Relaxed structures: TiIr3

Biaxial strain was applied to TiIr3 in the (001) plane. Positive strain is tensile. The atoms and the rest of the lattice relaxed, so that the only stress is the imposed one.

TiIr3 (Pm-3m), relaxed in rev-vdW-DF2 (CP2K):
{"group": "Pm-3m", "cell": {"a": 3.855}, "sites": [["Ir", "3c", 0, 0.5, 0.5], ["Ti", "1a", 0, 0, 0]]}

TiIr3 (Pm-3m), -1% biaxial strain in the (001) plane, relaxed in r2SCAN (our DFT code):
{"group": "P4/mmm", "cell": {"a": 3.812, "c": 3.89}, "sites": [["Ir", "1c", 0.5, 0.5, 0], ["Ir", "2e", 0, 0.5, 0.5], ["Ti", "1a", 0, 0, 0]]}

TiIr3 (Pm-3m), -1% biaxial strain in the (001) plane, relaxed in PBEsol (VASP):
{"group": "P4/mmm", "cell": {"a": 3.796, "c": 3.875}, "sites": [["Ir", "1c", 0.5, 0.5, 0], ["Ir", "2e", 0, 0.5, 0.5], ["Ti", "1a", 0, 0, 0]]}

TiIr3 (Pm-3m), -1% biaxial strain in the (001) plane, relaxed in LDA (our DFT code):
{"group": "P4/mmm", "cell": {"a": 3.772, "c": 3.851}, "sites": [["Ir", "1c", 0.5, 0.5, 0], ["Ir", "2e", 0, 0.5, 0.5], ["Ti", "1a", 0, 0, 0]]}

TiIr3 (Pm-3m), -1% biaxial strain in the (001) plane, relaxed in OFR2 (VASP):
{"group": "P4/mmm", "cell": {"a": 3.804, "c": 3.882}, "sites": [["Ir", "1c", 0.5, 0.5, 0], ["Ir", "2e", 0, 0.5, 0.5], ["Ti", "1a", 0, 0, 0]]}

TiIr3 (Pm-3m), -1% biaxial strain in the (001) plane, relaxed in HSE06 (our DFT code):
{"group": "P4/mmm", "cell": {"a": 3.796, "c": 3.87}, "sites": [["Ir", "1c", 0.5, 0.5, 0], ["Ir", "2e", 0, 0.5, 0.5], ["Ti", "1a", 0, 0, 0]]}

TiIr3 (Pm-3m), +1% biaxial strain in the (001) plane, relaxed in r2SCAN (our DFT code):
{"group": "P4/mmm", "cell": {"a": 3.889, "c": 3.813}, "sites": [["Ir", "1c", 0.5, 0.5, 0], ["Ir", "2e", 0, 0.5, 0.5], ["Ti", "1a", 0, 0, 0]]}

TiIr3 (Pm-3m), +1% biaxial strain in the (001) plane, relaxed in PBEsol (VASP):
{"group": "P4/mmm", "cell": {"a": 3.873, "c": 3.795}, "sites": [["Ir", "1c", 0.5, 0.5, 0], ["Ir", "2e", 0, 0.5, 0.5], ["Ti", "1a", 0, 0, 0]]}

TiIr3 (Pm-3m), +1% biaxial strain in the (001) plane, relaxed in LDA (our DFT code):
{"group": "P4/mmm", "cell": {"a": 3.848, "c": 3.77}, "sites": [["Ir", "1c", 0.5, 0.5, 0], ["Ir", "2e", 0, 0.5, 0.5], ["Ti", "1a", 0, 0, 0]]}

TiIr3 (Pm-3m), +1% biaxial strain in the (001) plane, relaxed in OFR2 (VASP):
{"group": "P4/mmm", "cell": {"a": 3.88, "c": 3.803}, "sites": [["Ir", "1c", 0.5, 0.5, 0], ["Ir", "2e", 0, 0.5, 0.5], ["Ti", "1a", 0, 0, 0]]}

TiIr3 (Pm-3m), +1% biaxial strain in the (001) plane, relaxed in HSE06 (our DFT code):
{"group": "P4/mmm", "cell": {"a": 3.873, "c": 3.801}, "sites": [["Ir", "1c", 0.5, 0.5, 0], ["Ir", "2e", 0, 0.5, 0.5], ["Ti", "1a", 0, 0, 0]]}

TiIr3 (Pm-3m), +2% biaxial strain in the (001) plane, relaxed in r2SCAN (our DFT code):
{"group": "P4/mmm", "cell": {"a": 3.928, "c": 3.778}, "sites": [["Ir", "1c", 0.5, 0.5, 0], ["Ir", "2e", 0, 0.5, 0.5], ["Ti", "1a", 0, 0, 0]]}

TiIr3 (Pm-3m), +2% biaxial strain in the (001) plane, relaxed in PBEsol (VASP):
{"group": "P4/mmm", "cell": {"a": 3.911, "c": 3.759}, "sites": [["Ir", "1c", 0.5, 0.5, 0], ["Ir", "2e", 0, 0.5, 0.5], ["Ti", "1a", 0, 0, 0]]}

TiIr3 (Pm-3m), +2% biaxial strain in the (001) plane, relaxed in LDA (our DFT code):
{"group": "P4/mmm", "cell": {"a": 3.886, "c": 3.735}, "sites": [["Ir", "1c", 0.5, 0.5, 0], ["Ir", "2e", 0, 0.5, 0.5], ["Ti", "1a", 0, 0, 0]]}

TiIr3 (Pm-3m), +2% biaxial strain in the (001) plane, relaxed in OFR2 (VASP):
{"group": "P4/mmm", "cell": {"a": 3.919, "c": 3.767}, "sites": [["Ir", "1c", 0.5, 0.5, 0], ["Ir", "2e", 0, 0.5, 0.5], ["Ti", "1a", 0, 0, 0]]}

TiIr3 (Pm-3m), +2% biaxial strain in the (001) plane, relaxed in HSE06 (our DFT code):
{"group": "P4/mmm", "cell": {"a": 3.911, "c": 3.769}, "sites": [["Ir", "1c", 0.5, 0.5, 0], ["Ir", "2e", 0, 0.5, 0.5], ["Ti", "1a", 0, 0, 0]]}

TiIr3 (Pm-3m), +2% biaxial strain in the (001) plane, relaxed in rev-vdW-DF2 (CP2K):
{"group": "P4/mmm", "cell": {"a": 3.932, "c": 3.78}, "sites": [["Ir", "1c", 0.5, 0.5, 0], ["Ir", "2e", 0, 0.5, 0.5], ["Ti", "1a", 0, 0, 0]]}

TiIr3 (Pm-3m), +2% biaxial strain in the (001) plane, other dimensions held, relaxed in r2SCAN (our DFT code):
{"group": "P4/mmm", "cell": {"a": 3.928, "c": 3.851}, "sites": [["Ir", "1c", 0.5, 0.5, 0], ["Ir", "2e", 0, 0.5, 0.5], ["Ti", "1a", 0, 0, 0]]}

TiIr3 (Pm-3m), +2% biaxial strain in the (001) plane, other dimensions held, relaxed in PBEsol (VASP):
{"group": "P4/mmm", "cell": {"a": 3.911, "c": 3.834}, "sites": [["Ir", "1c", 0.5, 0.5, 0], ["Ir", "2e", 0, 0.5, 0.5], ["Ti", "1a", 0, 0, 0]]}

TiIr3 (Pm-3m), +2% biaxial strain in the (001) plane, other dimensions held, relaxed in LDA (our DFT code):
{"group": "P4/mmm", "cell": {"a": 3.886, "c": 3.81}, "sites": [["Ir", "1c", 0.5, 0.5, 0], ["Ir", "2e", 0, 0.5, 0.5], ["Ti", "1a", 0, 0, 0]]}

TiIr3 (Pm-3m), +2% biaxial strain in the (001) plane, other dimensions held, relaxed in OFR2 (VASP):
{"group": "P4/mmm", "cell": {"a": 3.919, "c": 3.842}, "sites": [["Ir", "1c", 0.5, 0.5, 0], ["Ir", "2e", 0, 0.5, 0.5], ["Ti", "1a", 0, 0, 0]]}

TiIr3 (Pm-3m), +2% biaxial strain in the (001) plane, other dimensions held, relaxed in HSE06 (our DFT code):
{"group": "P4/mmm", "cell": {"a": 3.911, "c": 3.835}, "sites": [["Ir", "1c", 0.5, 0.5, 0], ["Ir", "2e", 0, 0.5, 0.5], ["Ti", "1a", 0, 0, 0]]}
